Computed properties of Zn2Cd3Sn3O8 (P4mm)

Zn2Cd3Sn3O8 was built from Mg2Cd3Sn3O8 (P4mm; itself made from SnO by substitution) by replacing Mg by Zn.

Method
Structure relaxed by PBE+D3(BJ) in the program VASP.

Computing times, on virtual CPUs of a shared server
Method | k-points | One run
PBE+D3(BJ) (VASP) | 7×7×2 | 90 s on 4 CPUs
r2SCAN+D3(BJ) (VASP) | 7×7×2 | 12 min on 4 CPUs
HSE03 (VASP) | 4×4×1 | 6.1 min on 12 CPUs
One run is the wall time to compute the 16-atom cell from scratch, at fixed geometry with those k-points, plus any analysis of its bands, orbitals and charges, which differs between methods.

A machine-learned potential finds that this structure, once disturbed, distorts and gains at least 121 meV per atom. The density of states is a broadened average over interpolated bands, and can be 20% or more from the value at the Fermi level itself.

Structure
The crystal is tetragonal (P4mm). Its primitive cell in POSCAR format:
Zn2Cd3Sn3O8
1.0
4.0246 0 0
0 4.0246 0
0 0 15.8807
O Zn Cd Sn
8 2 3 3
Direct
0.5 0 0.9824
0 0.5 0.9824
0.5 0 0.2516
0 0.5 0.2516
0.5 0 0.5283
0 0.5 0.5283
0.5 0 0.7347
0 0.5 0.7347
0 0 0.5638
0.5 0.5 0.9648
0 0 0.0383
0 0 0.311
0.5 0.5 0.6785
0.5 0.5 0.1881
0.5 0.5 0.4591
0 0 0.8024

Properties
Property | PBE+D3(BJ)
Formation energy (eV/atom) | −0.983
Volume per atom (Å³) | 16.08
Density of states within 0.4 eV of E_F (states/eV per atom) | 0.19

It has no band gap in PBE+D3(BJ).